Relaxed structures from a DFT study of Er on B's site in BN (P63/mmc)

They can include metastable forms and reference structures, such as a clean host or a free molecule. Learned potentials proposed many of the starting structures, and made any amorphous part.

A periodic cell (B99ErN100), relaxed in r2SCAN+rVV10:
200
Lattice="12.5026 0 0 6.2513 10.8276 0 0 0 13.0573" pbc="T T T"
N 12.488 3.04 1.241
N 1.367 0.646 1.273
B 2.544 1.411 1.312
B 13.738 3.677 1.292
N 3.799 0.718 1.437
N 2.485 2.888 1.418
B 11.245 3.665 1.42
N 13.765 5.111 1.416
B 7.538 10.085 1.445
B 5.018 1.45 1.545
B 3.739 3.612 1.537
N 11.235 5.105 1.499
B 12.499 5.805 1.492
B 15.009 5.8 1.53
N 8.78 9.357 1.521
B 10.018 10.101 1.512
N 6.256 0.729 1.607
N 8.724 0.728 1.589
B 7.495 1.453 1.607
N 4.995 2.896 1.589
N 7.498 2.898 1.643
N 10.006 2.9 1.605
B 6.247 3.617 1.633
B 8.755 3.617 1.627
N 3.748 5.059 1.58
N 8.747 5.063 1.629
B 4.999 5.781 1.627
B 7.498 5.781 1.642
B 9.993 5.797 1.597
N 5.001 7.223 1.635
N 7.501 7.222 1.633
N 10.005 7.229 1.635
N 12.504 7.239 1.591
N 15.004 7.232 1.591
B 8.759 7.935 1.606
B 16.251 7.944 1.599
B 6.252 7.952 1.63
B 11.254 7.95 1.612
B 13.754 7.953 1.595
N 6.256 9.393 1.617
N 11.263 9.388 1.603
N 13.75 9.391 1.613
N 16.237 9.371 1.587
B 12.507 10.114 1.604
B 14.998 10.112 1.598
B 9.984 1.433 1.672
N 6.247 5.059 1.653
B 17.478 10.108 1.677
N 11.143 0.668 1.878
Er 12.764 1.626 2.725
B 3.757 0.714 4.945
B 6.252 0.718 4.893
N 4.998 1.44 4.901
N 7.501 1.44 4.925
B 5.002 2.884 4.904
B 7.5 2.884 4.921
N 3.748 3.605 4.93
N 6.25 3.606 4.896
B 3.75 5.052 4.902
B 6.251 5.05 4.894
B 8.751 5.051 4.918
B 13.752 5.059 4.942
N 4.999 5.772 4.895
N 7.502 5.772 4.899
N 10.003 5.771 4.912
N 12.502 5.771 4.921
N 15.001 5.77 4.897
B 5 7.215 4.92
B 7.502 7.215 4.918
B 10.003 7.216 4.889
B 12.503 7.219 4.881
B 15.002 7.217 4.889
N 8.752 7.938 4.913
N 11.252 7.938 4.878
N 13.753 7.938 4.88
N 16.253 7.938 4.922
B 11.255 9.38 4.884
B 13.753 9.382 4.894
N 10.001 10.103 4.926
N 12.503 10.103 4.883
B 8.746 0.717 4.985
N 2.494 1.439 5.034
B 2.508 2.889 5.016
N 8.752 3.606 4.957
N 13.748 3.602 5.033
B 11.251 5.057 4.962
N 6.251 7.938 4.956
B 8.757 9.377 4.964
B 16.249 9.378 4.984
N 15.003 10.103 4.951
N 9.998 1.441 5.101
B 9.992 2.885 5.054
N 11.251 3.607 5.078
B 6.247 9.373 5.054
N 7.501 10.101 5.079
N 17.501 10.1 5.101
B 1.265 0.703 5.201
B 11.23 0.706 5.189
N 12.501 1.44 5.239
B 12.496 2.905 5.205
N 1.251 0.729 8.216
N 3.751 0.729 8.178
N 6.251 0.729 8.168
N 8.751 0.729 8.205
N 11.252 0.729 8.237
B 2.502 1.451 8.204
B 5.001 1.451 8.172
B 7.501 1.451 8.187
B 10 1.451 8.228
B 12.502 1.45 8.242
N 2.5 2.894 8.184
N 5.001 2.895 8.162
N 7.501 2.895 8.178
N 10.002 2.895 8.213
N 12.502 2.895 8.212
B 3.751 3.617 8.171
B 6.251 3.617 8.168
B 8.751 3.617 8.193
B 11.251 3.618 8.215
B 13.753 3.618 8.201
N 3.751 5.06 8.158
N 6.251 5.06 8.161
N 8.752 5.06 8.173
N 11.252 5.06 8.182
N 13.753 5.06 8.17
B 5.001 5.782 8.165
B 7.501 5.782 8.171
B 10.001 5.782 8.176
B 12.502 5.783 8.174
B 15.003 5.783 8.166
N 5 7.226 8.174
N 7.501 7.225 8.174
N 10.002 7.226 8.162
N 12.502 7.226 8.155
N 15.003 7.226 8.161
B 6.251 7.946 8.192
B 8.751 7.946 8.178
B 11.252 7.947 8.162
B 13.752 7.948 8.164
B 16.253 7.947 8.183
N 6.251 9.391 8.214
N 8.751 9.391 8.188
N 11.252 9.391 8.159
N 13.752 9.391 8.168
N 16.253 9.391 8.203
B 7.501 10.111 8.217
B 10.002 10.112 8.18
B 12.502 10.113 8.168
B 15.002 10.113 8.197
B 17.502 10.111 8.229
N 13.756 3.609 11.348
B 1.249 0.723 11.394
B 3.752 0.722 11.377
B 6.254 0.722 11.411
B 8.756 0.722 11.438
B 11.258 0.724 11.426
N 2.503 1.444 11.358
N 5.004 1.443 11.384
N 7.504 1.443 11.426
N 10.004 1.443 11.432
N 12.504 1.443 11.371
B 2.502 2.886 11.358
B 5.004 2.887 11.391
B 7.504 2.887 11.425
B 10.005 2.886 11.415
B 12.504 2.883 11.387
N 3.754 3.609 11.368
N 6.253 3.609 11.413
N 8.753 3.609 11.419
N 11.253 3.609 11.374
B 3.753 5.053 11.383
B 6.253 5.052 11.416
B 8.754 5.052 11.412
B 11.254 5.051 11.38
B 13.755 5.052 11.362
N 5.003 5.774 11.406
N 7.503 5.774 11.417
N 10.003 5.774 11.392
N 12.504 5.774 11.366
N 15.006 5.775 11.369
B 5.003 7.218 11.417
B 7.503 7.218 11.415
B 10.003 7.217 11.397
B 12.504 7.217 11.388
B 15.006 7.218 11.397
N 6.253 7.939 11.418
N 8.753 7.939 11.399
N 11.254 7.939 11.393
N 13.755 7.94 11.398
N 16.255 7.94 11.415
B 6.253 9.385 11.418
B 8.752 9.384 11.392
B 11.254 9.383 11.397
B 13.756 9.384 11.417
B 16.257 9.385 11.434
N 7.503 10.104 11.386
N 10.004 10.105 11.381
N 12.504 10.105 11.408
N 15.005 10.105 11.43
N 17.506 10.106 11.431

A periodic cell (B47ErN48, charge +1, net moment 1 μB), relaxed in HSE06:
96
Lattice="3.7508 -6.4965 6.5286 -7.5016 0 6.5286 -5.001 -8.662 0" pbc="T T T"
N -3.618 -7.981 1.44
B -3.702 -5.026 1.402
B -1.289 -0.728 1.42
N -2.478 -5.773 1.465
N -3.748 -3.599 1.493
B -2.496 -2.886 1.52
N -2.528 -1.462 1.471
N 0.002 -1.418 1.53
B -1.233 -5.042 1.565
N -1.244 -3.599 1.571
B 0.005 -2.868 1.589
Er -5.005 -7.355 2.85
B -3.751 -12.271 4.878
N -5.004 -11.544 4.914
N -2.501 -11.545 4.875
B -7.511 -10.106 4.938
B -2.492 -10.108 4.922
N -8.751 -9.382 4.898
N -1.25 -9.382 4.894
B -8.759 -7.942 4.927
B -1.242 -7.942 4.928
N -0.003 -7.217 4.868
B 0.001 -5.773 4.878
N -1.254 -5.051 4.914
N 1.247 -5.049 4.854
B -6.252 -3.601 4.925
B -3.754 -3.6 4.939
B -1.253 -3.607 4.91
N -5.001 -2.887 4.897
N -2.503 -2.884 4.906
B -5.005 -1.44 4.873
B -5.002 -10.113 5.012
N -6.251 -9.376 5.037
N -3.752 -9.376 5.031
N -7.497 -7.218 5.038
N -2.503 -7.217 5.047
B -7.509 -5.769 5.006
B -2.493 -5.768 5.016
N -6.247 -5.055 5.027
N -3.754 -5.054 5.035
B -6.277 -7.951 5.222
B -3.725 -7.951 5.217
B -5.001 -5.747 5.203
N -5.001 -7.217 5.282
N -2.635 -14.475 7.937
B -2.563 -11.517 7.947
B -3.824 -13.74 7.952
N -3.78 -12.274 7.998
N -1.259 -12.123 8.004
N -9.97 -10.13 8.045
B -11.204 -9.392 7.979
B -9.935 -7.241 7.979
B -0.024 -7.229 8.045
N -0.064 -5.787 8.03
B -5.023 -11.551 8.114
N -2.524 -10.09 8.068
B -8.73 -9.392 8.097
B -1.26 -9.382 8.068
N -1.269 -7.95 8.116
N -8.693 -7.946 8.067
B -1.287 -5.057 8.127
B -4.99 -2.896 8.137
N -6.264 -12.276 8.153
B -7.505 -11.554 8.178
N -7.491 -10.113 8.173
N -5.008 -10.109 8.177
B -6.252 -9.386 8.202
B -3.772 -9.375 8.169
N -6.237 -7.941 8.211
N -3.76 -7.939 8.212
B -7.473 -7.213 8.16
B -5.001 -7.211 8.235
B -2.512 -7.222 8.182
N -7.493 -5.767 8.167
N -5.009 -5.77 8.222
N -2.523 -5.783 8.188
B -3.76 -5.055 8.215
B -6.253 -5.04 8.2
N -6.251 -3.599 8.162
N -3.749 -3.618 8.187
B -7.504 -14.434 11.38
N -8.751 -13.712 11.356
N -6.247 -13.715 11.393
B -8.75 -12.274 11.374
B -6.25 -12.273 11.396
N -4.996 -11.55 11.425
N -7.499 -11.549 11.382
B -7.497 -10.106 11.383
B -4.999 -10.104 11.396
N -6.249 -9.384 11.373
N -3.748 -9.385 11.396
B -6.249 -7.939 11.375
B -3.751 -7.937 11.375
N -5.001 -7.217 11.368
N -2.5 -7.217 11.375
B -4.999 -5.772 11.377

A periodic cell (B47ErN48), relaxed in HSE06:
96
Lattice="3.7508 -6.4965 6.5286 -7.5016 0 6.5286 -5.001 -8.662 0" pbc="T T T"
N -3.606 -8.026 1.362
B -3.759 -5.007 1.442
B -1.295 -0.739 1.441
N -2.505 -5.78 1.524
N -3.75 -3.573 1.507
B -2.506 -2.885 1.537
N -2.532 -1.464 1.5
N 0.001 -1.441 1.519
B -1.259 -5.055 1.601
N -1.252 -3.61 1.594
B -0.003 -2.881 1.595
Er -4.981 -7.232 2.688
B -3.749 -12.272 4.885
N -5.003 -11.547 4.916
N -2.502 -11.547 4.873
B -7.509 -10.107 4.936
B -2.494 -10.111 4.921
N -8.751 -9.383 4.9
N -1.251 -9.383 4.891
B -8.76 -7.942 4.921
B -1.243 -7.944 4.923
N -0.002 -7.219 4.875
B 0.002 -5.774 4.886
N -1.253 -5.052 4.917
N 1.248 -5.051 4.865
B -6.252 -3.602 4.929
B -3.753 -3.602 4.941
B -1.252 -3.608 4.914
N -5.001 -2.888 4.906
N -2.503 -2.886 4.914
B -5.005 -1.441 4.878
B -5.002 -10.113 4.995
N -6.252 -9.381 5.021
N -3.752 -9.381 5.011
N -7.499 -7.218 5.011
N -2.503 -7.218 5.018
B -7.509 -5.77 4.991
B -2.494 -5.77 5
N -6.249 -5.053 5.022
N -3.753 -5.054 5.027
B -6.273 -7.95 5.15
B -3.731 -7.952 5.153
N -5.001 -7.218 5.198
B -5.002 -5.752 5.157
N -2.638 -14.505 7.928
N -1.261 -12.118 7.921
B -3.803 -13.735 7.983
B -2.511 -11.495 7.988
B -11.201 -9.418 7.965
B -9.949 -7.249 7.969
N -0.057 -5.777 8.048
N -3.758 -12.269 8.067
B -5.001 -11.552 8.149
N -9.963 -10.151 8.056
N -2.528 -10.057 8.066
B -8.73 -9.399 8.098
B -1.261 -9.366 8.073
N -8.696 -7.954 8.066
N -1.27 -7.93 8.127
B -0.021 -7.219 8.064
B -1.278 -5.053 8.141
B -4.989 -2.909 8.148
N -6.255 -12.273 8.171
B -7.498 -11.556 8.188
N -7.487 -10.116 8.178
N -5.003 -10.105 8.185
B -6.246 -9.388 8.201
B -3.765 -9.362 8.161
N -6.239 -7.942 8.209
N -3.763 -7.925 8.205
B -7.479 -7.22 8.163
B -5.004 -7.209 8.229
B -2.511 -7.212 8.182
N -7.504 -5.775 8.179
N -5.013 -5.77 8.221
N -2.522 -5.774 8.192
B -3.76 -5.056 8.217
B -6.262 -5.048 8.204
N -6.254 -3.611 8.17
N -3.744 -3.622 8.194
B -7.505 -14.435 11.396
N -8.751 -13.714 11.369
N -6.248 -13.715 11.397
B -8.751 -12.276 11.398
B -6.253 -12.272 11.403
N -4.998 -11.55 11.43
N -7.499 -11.549 11.384
B -7.499 -10.109 11.392
B -5 -10.105 11.405
N -6.249 -9.384 11.382
N -3.748 -9.385 11.404
B -6.249 -7.94 11.387
B -3.751 -7.938 11.386
N -5 -7.219 11.379
N -2.499 -7.219 11.381
B -4.997 -5.773 11.396

A periodic cell (B47ErN48, charge -1, net moment 1 μB), relaxed in HSE06:
96
Lattice="3.7508 -6.4965 6.5286 -7.5016 0 6.5286 -5.001 -8.662 0" pbc="T T T"
N -3.598 -8.019 1.362
B -3.771 -5.019 1.443
B -1.3 -0.733 1.409
N -2.501 -5.777 1.527
N -3.751 -3.579 1.524
B -2.51 -2.888 1.547
N -2.535 -1.467 1.496
N 0 -1.434 1.507
B -1.259 -5.053 1.607
N -1.252 -3.606 1.6
B -0.003 -2.875 1.595
Er -5.016 -7.258 2.699
B -3.747 -12.274 4.885
N -4.998 -11.551 4.92
N -2.5 -11.55 4.869
B -2.496 -10.114 4.924
N -8.749 -9.382 4.909
N -1.254 -9.383 4.89
B -8.75 -7.939 4.92
B -1.253 -7.939 4.917
N -0.005 -7.217 4.874
B -4.999 -5.77 4.876
B 0.003 -5.772 4.89
N 1.251 -5.052 4.861
N -1.244 -5.05 4.934
B -6.259 -3.609 4.947
B -1.249 -3.608 4.93
N -5.001 -2.886 4.913
N -2.494 -2.882 4.941
B -5.002 -1.448 4.886
B -7.505 -10.109 4.954
B -5 -10.118 5.004
N -6.249 -9.389 5.035
N -3.75 -9.391 5.019
N -7.495 -7.216 4.998
N -2.506 -7.217 5.003
B -7.502 -5.755 4.993
B -2.5 -5.757 5.002
N -6.273 -5.035 5.018
N -3.729 -5.035 5.027
B -3.745 -3.611 4.963
B -6.258 -7.951 5.15
B -3.744 -7.954 5.147
N -5 -7.239 5.189
N -2.65 -14.504 7.86
N -1.261 -12.137 7.866
B -3.808 -13.736 7.95
N -3.76 -12.27 8.049
B -2.498 -11.506 7.974
B -11.197 -9.408 7.96
B -9.946 -7.244 7.978
N -0.063 -5.779 8.045
B -4.998 -11.553 8.149
N -9.961 -10.148 8.062
N -2.526 -10.062 8.074
B -8.729 -9.394 8.108
B -1.26 -9.373 8.089
N -8.69 -7.951 8.082
N -1.269 -7.934 8.139
B -0.023 -7.22 8.065
B -1.282 -5.054 8.145
N -6.255 -12.273 8.175
B -7.497 -11.555 8.194
N -7.486 -10.114 8.19
N -5.001 -10.105 8.195
B -6.243 -9.386 8.213
B -3.761 -9.364 8.173
N -6.235 -7.941 8.226
N -3.76 -7.925 8.222
B -7.475 -7.216 8.175
B -5.001 -7.205 8.234
B -2.509 -7.214 8.194
N -7.502 -5.772 8.189
N -5.013 -5.768 8.234
N -2.523 -5.776 8.202
B -3.763 -5.056 8.215
B -6.26 -5.045 8.203
N -6.253 -3.605 8.177
N -3.743 -3.621 8.201
B -4.987 -2.907 8.152
B -7.502 -14.436 11.401
N -8.749 -13.716 11.369
N -6.246 -13.714 11.398
B -8.75 -12.278 11.405
B -6.253 -12.27 11.411
N -7.502 -11.548 11.383
N -5.007 -11.545 11.448
B -7.503 -10.107 11.394
B -5.004 -10.102 11.419
N -6.256 -9.381 11.386
N -3.757 -9.377 11.426
B -6.253 -7.938 11.388
B -3.753 -7.937 11.397
N -5.004 -7.217 11.38
N -2.499 -7.219 11.388
B -4.996 -5.772 11.399

A periodic cell (B47ErN48, charge -2, net moment 2 μB), relaxed in HSE06:
96
Lattice="3.7508 -6.4965 6.5286 -7.5016 0 6.5286 -5.001 -8.662 0" pbc="T T T"
N -3.61 -8.016 1.27
B -3.769 -5.016 1.424
B -1.3 -0.735 1.405
N -2.501 -5.778 1.511
N -2.534 -1.469 1.541
N 0 -1.437 1.501
B -1.26 -5.057 1.611
N -3.749 -3.579 1.556
N -1.25 -3.608 1.618
B -2.509 -2.888 1.584
B -0.002 -2.874 1.605
Er -5.019 -7.234 2.695
B -3.745 -12.275 4.898
N -4.996 -11.556 4.938
N -2.499 -11.557 4.881
B -2.508 -10.114 4.932
N -8.751 -9.384 4.915
N -1.253 -9.381 4.897
B -8.754 -7.936 4.916
B -3.751 -7.939 4.877
B -1.253 -7.928 4.948
N 0.007 -7.214 4.911
B -5.001 -5.775 4.882
B 0.008 -5.771 4.918
N 1.256 -5.053 4.872
N -5.001 -2.89 4.928
B -5 -1.45 4.896
B -7.497 -10.108 4.954
B -4.989 -10.116 4.994
N -6.251 -9.394 5.008
N -3.748 -9.412 5.002
N -7.512 -7.211 4.984
N -2.478 -7.204 5.02
B -7.51 -5.759 4.983
B -2.487 -5.768 5.029
N -6.277 -5.036 5.017
N -3.728 -5.041 5.038
N -1.234 -5.046 4.967
B -6.261 -3.612 4.953
B -3.743 -3.619 4.977
B -1.244 -3.61 4.954
N -2.494 -2.886 4.96
B -6.251 -7.939 5.107
N -5.02 -7.229 5.155
N -2.653 -14.514 7.805
N -1.256 -12.125 7.801
B -3.803 -13.744 7.933
B -2.49 -11.503 7.949
B -11.199 -9.395 7.948
N -3.754 -12.272 8.031
B -9.961 -7.252 7.956
B -4.992 -11.555 8.142
N -9.965 -10.145 8.086
N -2.524 -10.061 8.086
B -8.733 -9.393 8.128
B -1.259 -9.373 8.113
N -8.697 -7.951 8.096
B -0.021 -7.222 8.098
N -0.062 -5.78 8.068
N -6.253 -12.272 8.179
B -7.496 -11.554 8.201
N -7.487 -10.114 8.2
N -5 -10.106 8.188
B -6.243 -9.387 8.21
B -3.761 -9.363 8.16
N -6.237 -7.943 8.228
N -3.761 -7.925 8.214
N -1.268 -7.934 8.166
B -7.479 -7.22 8.179
B -5.001 -7.208 8.216
B -2.511 -7.214 8.19
N -7.502 -5.774 8.19
N -5.012 -5.768 8.224
N -2.523 -5.775 8.208
B -3.762 -5.056 8.214
B -1.28 -5.054 8.156
B -6.26 -5.046 8.202
N -6.252 -3.606 8.186
N -3.742 -3.62 8.209
B -4.988 -2.903 8.168
B -7.504 -14.438 11.416
N -8.749 -13.718 11.374
N -6.253 -13.713 11.393
B -8.753 -12.279 11.419
B -6.259 -12.27 11.407
N -7.504 -11.547 11.383
N -5.013 -11.542 11.442
B -7.511 -10.103 11.401
B -5.008 -10.101 11.423
N -6.257 -9.38 11.399
N -3.76 -9.378 11.431
B -6.251 -7.936 11.408
B -3.751 -7.938 11.403
N -5 -7.219 11.389
N -2.499 -7.222 11.393
B -4.994 -5.773 11.414

A periodic cell (B47ErN48, charge +1, net moment 1 μB), relaxed in HSE06:
96
Lattice="3.7508 -6.4965 6.5286 -7.5016 0 6.5286 -5.001 -8.662 0" pbc="T T T"
N 0.004 -1.461 1.445
B -1.255 -0.774 1.365
N -3.66 -8.025 1.463
B -3.771 -5.021 1.459
N -3.754 -3.58 1.498
B -2.505 -2.893 1.525
N -2.512 -1.453 1.473
N -2.524 -5.787 1.551
B -1.267 -5.063 1.606
N -1.259 -3.617 1.573
B -0.003 -2.903 1.558
Er -4.969 -7.2 2.864
B -3.75 -12.27 4.875
N -5.004 -11.546 4.912
N -2.502 -11.547 4.868
B -7.51 -10.108 4.936
B -2.493 -10.11 4.925
N -8.75 -9.383 4.894
N -1.251 -9.384 4.892
B -8.759 -7.943 4.921
B -1.244 -7.946 4.925
N -0.003 -7.219 4.868
B 0 -5.775 4.878
N -1.255 -5.053 4.921
N 1.248 -5.051 4.858
B -6.252 -3.602 4.935
B -3.754 -3.602 4.948
B -1.252 -3.608 4.912
N -5 -2.889 4.907
N -2.502 -2.886 4.911
B -5.004 -1.442 4.872
B -5.001 -10.114 5.011
N -6.25 -9.378 5.033
N -3.752 -9.38 5.041
N -7.495 -7.219 5.026
N -2.505 -7.22 5.044
B -7.509 -5.769 5.012
B -2.494 -5.77 5.023
N -6.248 -5.055 5.053
N -3.755 -5.055 5.055
B -6.275 -7.953 5.212
B -3.727 -7.956 5.221
B -5.003 -5.747 5.23
N -5 -7.218 5.289
N -2.641 -14.502 7.93
B -3.816 -13.679 7.913
N -3.768 -12.246 7.995
N -1.287 -12.148 7.986
B -2.517 -11.481 7.981
N -9.975 -10.149 8.047
B -11.206 -9.423 7.974
B -9.979 -7.252 8.005
B -0.009 -7.208 8.048
N -0.035 -5.76 8.035
B -5.016 -11.532 8.115
N -2.525 -10.051 8.061
B -8.741 -9.397 8.096
B -1.257 -9.36 8.07
N -8.721 -7.952 8.062
N -1.252 -7.92 8.119
B -1.277 -5.038 8.142
B -4.994 -2.911 8.137
N -6.258 -12.262 8.158
B -7.507 -11.549 8.182
N -7.496 -10.11 8.172
N -5.007 -10.093 8.175
B -6.255 -9.38 8.2
B -3.767 -9.353 8.159
N -6.247 -7.937 8.212
N -3.758 -7.919 8.21
B -7.495 -7.223 8.164
B -5.006 -7.207 8.238
B -2.504 -7.206 8.187
N -7.514 -5.779 8.18
N -5.014 -5.769 8.229
N -2.513 -5.769 8.2
B -6.267 -5.053 8.205
B -3.76 -5.053 8.223
N -6.257 -3.617 8.157
N -3.749 -3.621 8.192
B -7.504 -14.436 11.379
N -8.752 -13.715 11.354
N -6.247 -13.716 11.395
B -8.75 -12.274 11.381
B -6.252 -12.273 11.399
N -7.499 -11.55 11.378
N -4.997 -11.552 11.434
B -7.499 -10.109 11.385
B -5 -10.106 11.399
N -6.249 -9.385 11.373
N -3.748 -9.387 11.397
B -6.251 -7.943 11.372
B -3.75 -7.94 11.371
N -5.001 -7.219 11.368
N -2.499 -7.219 11.371
B -4.998 -5.773 11.367

A periodic cell (B47ErN48, charge +2, net moment 2 μB), relaxed in HSE06:
96
Lattice="3.7508 -6.4965 6.5286 -7.5016 0 6.5286 -5.001 -8.662 0" pbc="T T T"
N -2.491 -5.771 1.436
B -3.725 -5.021 1.382
N 0.001 -1.456 1.417
B -1.265 -0.764 1.369
N -3.637 -8.008 1.524
B -1.238 -5.049 1.542
N -3.749 -3.593 1.457
N -1.249 -3.611 1.532
B -2.494 -2.892 1.482
B 0.004 -2.902 1.527
Er -5.043 -7.197 2.99
B -3.751 -12.271 4.874
N -5.004 -11.544 4.917
N -2.502 -11.545 4.864
B -7.51 -10.109 4.95
B -2.493 -10.109 4.922
N -8.749 -9.383 4.897
N -1.252 -9.383 4.881
B -8.757 -7.945 4.923
B -1.244 -7.945 4.922
N -0.005 -7.219 4.858
B -0.001 -5.775 4.875
N -1.255 -5.052 4.921
N 1.248 -5.051 4.852
B -6.25 -3.601 4.924
B -1.253 -3.608 4.918
N -4.999 -2.889 4.899
N -2.502 -2.886 4.913
B -5.003 -1.442 4.864
B -5.002 -10.116 5.035
N -3.754 -9.376 5.049
N -7.491 -7.22 5.043
B -7.51 -5.769 5.018
B -2.491 -5.768 5.039
B -3.753 -3.6 4.952
N -6.25 -9.377 5.067
N -2.508 -7.219 5.052
N -6.244 -5.059 5.05
N -3.755 -5.057 5.07
B -6.279 -7.957 5.28
B -3.723 -7.956 5.269
B -5 -5.742 5.283
N -5.001 -7.218 5.372
B -3.811 -13.703 7.923
B -2.541 -11.506 7.935
B -11.231 -9.441 7.944
N -2.611 -14.492 7.989
N -3.769 -12.262 7.978
N -1.259 -12.151 7.992
N -2.517 -10.08 8.048
B -1.255 -9.373 8.045
N 1.237 -7.952 7.975
B -9.944 -7.209 7.957
B -0.013 -7.221 8.03
N -0.033 -5.776 8.02
B -5.022 -11.541 8.107
N -9.986 -10.13 8.053
B -8.74 -9.393 8.104
N -8.724 -7.944 8.07
N -1.256 -7.938 8.105
B -1.274 -5.047 8.129
B -4.996 -2.908 8.144
N -6.26 -12.27 8.154
B -7.507 -11.551 8.186
N -7.502 -10.108 8.177
N -5.008 -10.103 8.181
B -6.255 -9.383 8.213
B -3.767 -9.37 8.165
N -6.247 -7.94 8.23
N -3.755 -7.934 8.224
B -7.485 -7.213 8.174
B -2.504 -7.215 8.187
N -7.501 -5.774 8.168
N -5.007 -5.773 8.245
N -2.51 -5.776 8.2
B -6.253 -5.052 8.209
B -3.755 -5.055 8.234
N -6.252 -3.612 8.15
N -3.75 -3.616 8.201
B -5.002 -7.213 8.256
N -8.75 -13.714 11.34
B -7.503 -14.436 11.353
N -6.245 -13.717 11.388
B -8.75 -12.274 11.357
B -6.249 -12.273 11.383
N -7.498 -11.551 11.364
N -4.994 -11.553 11.418
B -7.497 -10.108 11.367
B -4.999 -10.105 11.379
N -6.249 -9.386 11.355
N -3.745 -9.388 11.379
B -6.251 -7.942 11.358
B -3.75 -7.941 11.356
N -5 -7.219 11.357
N -2.498 -7.219 11.364
B -4.999 -5.774 11.354

A periodic cell (B47ErN48, charge +1, net moment 1 μB), relaxed in DD-RSH-CAM:
96
Lattice="3.7508 -6.4965 6.5286 -7.5016 0 6.5286 -5.001 -8.662 0" pbc="T T T"
N -3.613 -7.989 1.441
B -3.692 -5.017 1.389
B -1.292 -0.728 1.424
N -2.478 -5.777 1.463
N -3.747 -3.595 1.489
B -2.495 -2.884 1.516
N -2.529 -1.463 1.471
N 0.002 -1.42 1.525
B -1.233 -5.043 1.56
N -1.244 -3.601 1.565
B 0.005 -2.87 1.583
Er -5.007 -7.349 2.83
B -3.751 -12.272 4.883
N -5.004 -11.544 4.922
N -2.501 -11.545 4.881
B -7.512 -10.106 4.946
B -2.492 -10.108 4.926
N -8.751 -9.382 4.907
N -1.25 -9.382 4.898
B -8.76 -7.942 4.932
B -1.242 -7.942 4.932
N -0.003 -7.217 4.873
B 0.001 -5.773 4.884
N -1.254 -5.051 4.921
N 1.248 -5.049 4.859
B -6.252 -3.6 4.931
B -3.754 -3.599 4.947
B -1.253 -3.607 4.919
N -5.001 -2.888 4.905
N -2.503 -2.884 4.917
B -5.005 -1.44 4.881
B -5.002 -10.114 5.016
N -6.251 -9.377 5.04
N -3.752 -9.376 5.032
N -7.497 -7.218 5.038
N -2.503 -7.217 5.047
B -7.51 -5.769 5.008
B -2.492 -5.768 5.02
N -6.247 -5.056 5.027
N -3.754 -5.054 5.037
B -6.278 -7.951 5.217
B -3.724 -7.951 5.215
B -5.001 -5.746 5.202
N -5.001 -7.218 5.269
N -2.637 -14.479 7.946
B -2.574 -11.506 7.937
B -3.824 -13.744 7.956
N -3.781 -12.276 7.997
N -1.26 -12.092 7.992
N -9.968 -10.136 8.046
B -11.2 -9.397 7.979
B -9.933 -7.248 7.977
B -0.023 -7.227 8.044
N -0.065 -5.786 8.029
B -5.024 -11.551 8.111
N -2.527 -10.083 8.062
B -8.729 -9.395 8.095
B -1.26 -9.378 8.061
N -8.69 -7.949 8.063
N -1.269 -7.948 8.111
B -1.288 -5.058 8.124
B -4.989 -2.9 8.135
N -6.265 -12.277 8.151
B -7.505 -11.555 8.177
N -7.49 -10.115 8.171
N -5.008 -10.109 8.172
B -6.252 -9.387 8.197
B -3.774 -9.372 8.163
N -6.236 -7.942 8.204
N -3.76 -7.937 8.204
B -7.472 -7.216 8.154
B -5.002 -7.211 8.228
B -2.512 -7.22 8.177
N -7.494 -5.77 8.161
N -5.01 -5.771 8.217
N -2.524 -5.783 8.184
B -3.761 -5.056 8.212
B -6.254 -5.042 8.195
N -6.251 -3.601 8.158
N -3.748 -3.62 8.185
B -7.504 -14.435 11.386
N -8.751 -13.712 11.36
N -6.247 -13.714 11.399
B -8.75 -12.275 11.376
B -6.25 -12.273 11.4
N -7.499 -11.549 11.386
N -4.996 -11.55 11.43
B -7.497 -10.106 11.387
B -4.999 -10.104 11.4
N -6.249 -9.384 11.376
N -3.748 -9.385 11.4
B -6.249 -7.939 11.38
B -3.751 -7.937 11.38
N -5.001 -7.217 11.372
N -2.499 -7.218 11.38
B -4.999 -5.772 11.382
